Relaxed structures: Ni2PI

Films of Ni2PI with (010) faces were cut to different thicknesses. Each has the bulk's composition, and bare surfaces. Indices refer to the conventional cell of the ordered crystal (Cm). The in-plane lattice was held at the bulk's, and all atoms relaxed.

The (010) surface of Ni2PI (Cm), 3.7 Å film, relaxed in PBE (VASP):
8
Lattice="6.114 0.0017 0 -1.0263 6.4408 0 0 0 14.8574" pbc="T T F"
I 2.231 3.649 5.997
P -0.951 6.313 6.8
Ni 4.28 4.422 7.158
Ni 1.045 1.721 7.328
Ni 0.532 4.941 7.529
Ni 4.793 1.201 7.699
P -0.438 3.093 8.057
I 2.745 0.428 8.86

The (010) surface of Ni2PI (Cm), 5.6 Å film, relaxed in PBE (VASP):
12
Lattice="6.114 0.0017 0 -1.0263 6.4408 0 0 0 16.7147" pbc="T T F"
I 2.608 3.988 6.185
P 4.923 6.138 6.59
Ni 4.867 1.572 6.979
Ni 0.335 4.681 7.105
I 2.982 0.601 8.357
Ni 0.571 0.78 8.357
P -0.255 2.955 8.357
Ni 4.306 4.784 8.357
Ni 0.335 4.681 9.609
Ni 4.867 1.572 9.735
P 4.923 6.138 10.124
I 2.608 3.988 10.529

The (010) surface of Ni2PI (Cm), 7.4 Å film, relaxed in PBE (VASP):
16
Lattice="6.114 0.0017 0 -1.0263 6.4408 0 0 0 18.5721" pbc="T T F"
I -0.005 3.14 4.276
Ni 0.187 1.882 6.406
Ni -0.45 4.244 6.438
P -0.766 6.268 6.789
I 3.446 1.129 8.186
P -0.094 3.067 8.232
Ni 0.987 0.927 8.533
Ni 4.818 5.109 8.596
Ni 5.331 1.889 9.977
Ni 0.474 4.148 10.039
P -0.607 6.288 10.34
I 2.932 4.349 10.386
P -0.253 3.047 11.783
Ni 0.063 1.024 12.134
Ni -0.326 5.102 12.166
I -0.518 6.361 14.296
